Relaxed structures: Au2In3Sn

In Au2In3Sn, every Sn atom was replaced by Ag or Sb. Each began in the structure of Au2In3Sn, and the atoms and the lattice relaxed within its symmetry.

Au2In3Sn (P-4m2), relaxed in PBEsol (our DFT code):
{"group": "P-4m2", "cell": {"a": 4.633, "c": 6.616}, "sites": [["Au", "2g", 0, 0.5, 0.2486], ["In", "1a", 0, 0, 0], ["In", "1b", 0.5, 0.5, 0], ["In", "1d", 0, 0, 0.5], ["Sn", "1c", 0.5, 0.5, 0.5]]}

Au2In3Sn (P-4m2), relaxed in LDA (VASP):
{"group": "P-4m2", "cell": {"a": 4.593, "c": 6.547}, "sites": [["Au", "2g", 0, 0.5, 0.2483], ["In", "1a", 0, 0, 0], ["In", "1b", 0.5, 0.5, 0], ["In", "1d", 0, 0, 0.5], ["Sn", "1c", 0.5, 0.5, 0.5]]}

Au2In3Sn (P-4m2), relaxed in r2SCAN-L (VASP):
{"group": "P-4m2", "cell": {"a": 4.707, "c": 6.723}, "sites": [["Au", "2g", 0, 0.5, 0.248], ["In", "1a", 0, 0, 0], ["In", "1b", 0.5, 0.5, 0], ["In", "1d", 0, 0, 0.5], ["Sn", "1c", 0.5, 0.5, 0.5]]}

Au2In3Sn (P-4m2), relaxed in r2SCAN+SOC (our DFT code):
{"group": "P-4m2", "cell": {"a": 4.648, "c": 6.61}, "sites": [["Au", "2g", 0, 0.5, 0.248], ["In", "1a", 0, 0, 0], ["In", "1b", 0.5, 0.5, 0], ["In", "1d", 0, 0, 0.5], ["Sn", "1c", 0.5, 0.5, 0.5]]}

Au2In3Sn (P-4m2), relaxed in HSE06 (our DFT code):
{"group": "P-4m2", "cell": {"a": 4.69, "c": 6.597}, "sites": [["Au", "2g", 0, 0.5, 0.2494], ["In", "1a", 0, 0, 0], ["In", "1b", 0.5, 0.5, 0], ["In", "1d", 0, 0, 0.5], ["Sn", "1c", 0.5, 0.5, 0.5]]}

Au2In3Sn (P-4m2), relaxed in HISS (our DFT code):
{"group": "P-4m2", "cell": {"a": 4.65, "c": 6.589}, "sites": [["Au", "2g", 0, 0.5, 0.2484], ["In", "1a", 0, 0, 0], ["In", "1b", 0.5, 0.5, 0], ["In", "1d", 0, 0, 0.5], ["Sn", "1c", 0.5, 0.5, 0.5]]}

Au2In3Ag (P-4m2), relaxed in PBEsol (our DFT code):
{"group": "P-4m2", "cell": {"a": 4.561, "c": 6.442}, "sites": [["Ag", "1c", 0.5, 0.5, 0.5], ["Au", "2g", 0, 0.5, 0.2479], ["In", "1a", 0, 0, 0], ["In", "1b", 0.5, 0.5, 0], ["In", "1d", 0, 0, 0.5]]}

Au2In3Ag (P-4m2), relaxed in LDA (VASP):
{"group": "P-4m2", "cell": {"a": 4.523, "c": 6.36}, "sites": [["Ag", "1c", 0.5, 0.5, 0.5], ["Au", "2g", 0, 0.5, 0.2485], ["In", "1a", 0, 0, 0], ["In", "1b", 0.5, 0.5, 0], ["In", "1d", 0, 0, 0.5]]}

Au2In3Ag (P-4m2), relaxed in r2SCAN+SOC (our DFT code):
{"group": "P-4m2", "cell": {"a": 4.586, "c": 6.466}, "sites": [["Ag", "1c", 0.5, 0.5, 0.5], ["Au", "2g", 0, 0.5, 0.2465], ["In", "1a", 0, 0, 0], ["In", "1b", 0.5, 0.5, 0], ["In", "1d", 0, 0, 0.5]]}

Au2In3Ag (P-4m2), relaxed in HSE06 (our DFT code):
{"group": "P-4m2", "cell": {"a": 4.596, "c": 6.526}, "sites": [["Ag", "1c", 0.5, 0.5, 0.5], ["Au", "2g", 0, 0.5, 0.2454], ["In", "1a", 0, 0, 0], ["In", "1b", 0.5, 0.5, 0], ["In", "1d", 0, 0, 0.5]]}

Au2In3Ag (P-4m2), relaxed in HISS (our DFT code):
{"group": "P-4m2", "cell": {"a": 4.584, "c": 6.492}, "sites": [["Ag", "1c", 0.5, 0.5, 0.5], ["Au", "2g", 0, 0.5, 0.2445], ["In", "1a", 0, 0, 0], ["In", "1b", 0.5, 0.5, 0], ["In", "1d", 0, 0, 0.5]]}

Au2In3Sb (P-4m2), relaxed in LDA (VASP):
{"group": "P-4m2", "cell": {"a": 4.629, "c": 6.549}, "sites": [["Au", "2g", 0, 0.5, 0.2437], ["In", "1a", 0, 0, 0], ["In", "1b", 0.5, 0.5, 0], ["In", "1d", 0, 0, 0.5], ["Sb", "1c", 0.5, 0.5, 0.5]]}

Au2In3Sb (P-4m2), relaxed in r2SCAN-L (VASP):
{"group": "P-4m2", "cell": {"a": 4.753, "c": 6.695}, "sites": [["Au", "2g", 0, 0.5, 0.2408], ["In", "1a", 0, 0, 0], ["In", "1b", 0.5, 0.5, 0], ["In", "1d", 0, 0, 0.5], ["Sb", "1c", 0.5, 0.5, 0.5]]}

Au2In3Sb (P-4m2), relaxed in HISS (our DFT code):
{"group": "P-4m2", "cell": {"a": 4.665, "c": 6.676}, "sites": [["Au", "2g", 0, 0.5, 0.2441], ["In", "1a", 0, 0, 0], ["In", "1b", 0.5, 0.5, 0], ["In", "1d", 0, 0, 0.5], ["Sb", "1c", 0.5, 0.5, 0.5]]}
